Relaxed structures: CuInSe2

One point defect at a time was put into CuInSe2: Se vacancy; In vacancy. The perfect cell has 32 atoms. Its lattice was held, and the atoms relaxed.

A neutral Se vacancy in CuInSe2 (I-42d), 32-atom cell, relaxed in PBE:
{"group": "C2", "cell": {"a": 11.737, "b": 11.737, "c": 13.188, "beta": 116.42}, "sites": [["Cu", "4c", 0.1814, 0.9389, 0.6332], ["Cu", "4c", 0.1896, 0.4333, 0.6186], ["Cu", "4c", 0.1947, 0.6805, 0.1291], ["Cu", "4c", 0.2368, 0.2173, 0.1557], ["In", "4c", 0.0414, 0.9436, 0.9051], ["In", "4c", 0.0595, 0.181, 0.3724], ["In", "4c", 0.065, 0.6887, 0.374], ["In", "4c", 0.0658, 0.4374, 0.879], ["Se", "2a", 0, 0.5793, 0], ["Se", "2b", 0, 0.3223, 0.5], ["Se", "2b", 0, 0.8268, 0.5], ["Se", "4c", 0.1301, 0.0514, 0.7654], ["Se", "4c", 0.1382, 0.315, 0.2521], ["Se", "4c", 0.1383, 0.5584, 0.745], ["Se", "4c", 0.1451, 0.8091, 0.2491], ["Se", "4c", 0.2451, 0.7978, 0.0001], ["Se", "4c", 0.2477, 0.0444, 0.5056]]}

A neutral In vacancy in CuInSe2 (I-42d), 32-atom cell, relaxed in PBE:
{"group": "I-4", "cell": {"a": 8.3, "c": 23.622}, "sites": [["Cu", "4e", 0, 0, 0.2501], ["Cu", "4f", 0, 0.5, 0.0061], ["Cu", "8g", 0.241, 0.2528, 0.123], ["In", "2b", 0, 0, 0.5], ["In", "2c", 0, 0.5, 0.25], ["In", "2d", 0, 0.5, 0.75], ["In", "8g", 0.2349, 0.7497, 0.1204], ["Se", "8g", 0.0126, 0.2671, 0.5625], ["Se", "8g", 0.0143, 0.7661, 0.3134], ["Se", "8g", 0.0154, 0.7662, 0.8134], ["Se", "8g", 0.0219, 0.2539, 0.0578]]}
